Relaxed structures from a DFT study of SnO2 (P42/mnm) with Se on 2.08% of the O sites (1.1×10²¹ cm⁻³); periodic array of neutral dopants, at the undoped r2SCAN lattice

They can include metastable forms, forms that only their symmetry keeps from distorting, and reference structures, such as a clean host or a free molecule. Many lattices were held, and may come from another functional.

A doped cell (47 O, 1 Se and 24 Sn atoms), relaxed in r2SCAN on the undoped crystal's lattice:
72
Lattice="0 9.5187 0 -9.5187 0 0 4.7593 4.7593 9.6027" pbc="T T T"
Sn -4.775 0.02 0
Se -8.132 1.387 0
O -3.298 1.454 0
O -1.434 3.283 0
O -6.154 3.365 0
Sn -9.499 4.744 0
Sn -4.744 4.774 0
O -8.064 6.221 0
O -3.339 6.18 0
O -1.611 7.908 0
O -6.235 8.085 0
Sn -0.266 9.253 0
O -5.571 1.009 1.644
Sn -2.387 2.37 1.608
O -3.839 3.833 1.623
O -8.509 3.947 1.644
O -5.685 5.68 1.623
O -0.95 5.665 1.593
Sn -7.149 7.131 1.608
Sn -2.443 7.076 1.632
O 0.803 8.461 1.625
O -3.853 8.568 1.593
O -1.058 10.322 1.625
Sn -6.981 2.537 1.733
O -1.428 3.302 3.184
Sn -4.737 4.781 3.229
Sn 0.003 4.788 3.208
O -3.32 6.199 3.213
O 1.477 6.218 3.232
O -1.477 8.041 3.195
O -6.217 8.091 3.184
Sn -4.731 9.521 3.208
Sn 0.004 9.522 3.191
O -3.301 10.996 3.232
O 1.481 11 3.219
O -6.163 3.356 3.326
Sn -2.354 2.405 4.801
O 0.92 3.827 4.802
O -3.806 3.862 4.819
O -5.657 5.713 4.819
O -0.932 5.679 4.8
Sn -2.392 7.126 4.771
Sn -7.114 7.164 4.801
O -3.84 8.587 4.8
O 0.953 8.621 4.784
O -5.691 10.438 4.802
O -0.897 10.472 4.784
Sn 2.367 11.886 4.831
O -1.403 8.115 6.276
O -6.237 3.282 6.408
O -1.458 3.331 6.419
Sn -4.756 4.763 6.412
Sn 0.028 4.762 6.395
O -3.278 6.24 6.384
O 1.459 6.237 6.371
O -6.187 8.061 6.419
Sn -4.757 9.547 6.395
Sn 0.022 9.541 6.374
O -3.282 10.977 6.371
O 1.44 10.958 6.39
Sn -2.222 7.297 7.869
O 3.701 5.563 7.978
O -0.812 5.769 7.959
Sn 2.372 7.129 7.994
O 0.921 8.593 7.98
O -3.75 8.707 7.959
O -0.926 10.439 7.98
O 3.809 10.425 8.009
Sn 2.317 11.835 7.97
Sn -2.39 11.891 7.994
O -3.956 13.22 7.978
O 0.906 13.328 8.009

A doped cell (47 O, 1 Se and 24 Sn atoms), relaxed in r2SCAN on the undoped crystal's lattice:
72
Lattice="0 9.5187 0 -9.5187 0 0 4.7593 4.7593 9.6027" pbc="T T T"
O -5.658 0.928 1.61
Sn -2.385 2.359 1.602
O -3.822 3.84 1.629
O -5.69 5.656 1.606
O -0.957 5.668 1.601
Sn -7.124 7.118 1.615
Sn -2.43 7.089 1.629
O -8.619 8.528 1.636
O -3.829 8.587 1.598
O -1.088 10.277 1.626
Sn -6.994 2.484 1.702
O -8.446 4.044 1.653
O -1.401 3.278 3.173
Sn -4.744 4.775 3.22
Sn 0.01 4.797 3.209
O -3.34 6.223 3.21
O 1.454 6.26 3.24
O -1.444 8.018 3.2
O -6.183 8.059 3.194
Sn -4.74 9.519 3.205
Sn -0.006 9.53 3.196
O -3.338 11.017 3.219
O 1.453 11.015 3.217
O -6.143 3.309 3.293
Sn -2.359 2.411 4.789
O -3.791 3.885 4.811
O 0.944 3.852 4.803
O -5.69 5.688 4.808
O -0.954 5.657 4.802
Sn -2.393 7.13 4.777
Sn -7.119 7.17 4.81
O -3.815 8.612 4.797
O 0.968 8.644 4.787
O -5.713 10.417 4.797
O -0.93 10.448 4.791
Sn 2.367 11.89 4.823
O -1.382 8.068 6.306
O -6.204 3.258 6.4
O -1.424 3.3 6.406
Sn -4.766 4.771 6.403
Sn 0.019 4.76 6.394
O -3.306 6.256 6.382
O 1.421 6.258 6.381
O -6.16 8.038 6.426
Sn 0.016 9.534 6.378
Sn -4.75 9.557 6.39
O -3.305 11.02 6.359
O 1.42 10.982 6.39
Sn -2.235 7.244 7.898
O -3.686 8.805 7.946
O 3.671 5.519 7.972
O -0.898 5.688 7.989
Sn 2.375 7.118 7.997
O 0.938 8.6 7.97
O -0.931 10.415 7.992
O 3.802 10.428 7.999
Sn 2.329 11.848 7.971
Sn -2.365 11.877 7.984
O -3.86 13.287 7.962
O 0.93 13.347 8.001
O 1.427 6.231 9.601
Se -3.824 6.565 9.601
O -1.346 8.06 9.601
O 3.245 8.121 9.601
Sn -4.741 9.536 9.601
Sn 0.04 9.511 9.601
O 1.408 10.971 9.601
O -3.345 11.051 9.601
O 3.212 12.665 9.601
O -1.461 12.829 9.601
Sn 4.629 13.962 9.601
Sn 0.003 14.27 9.601
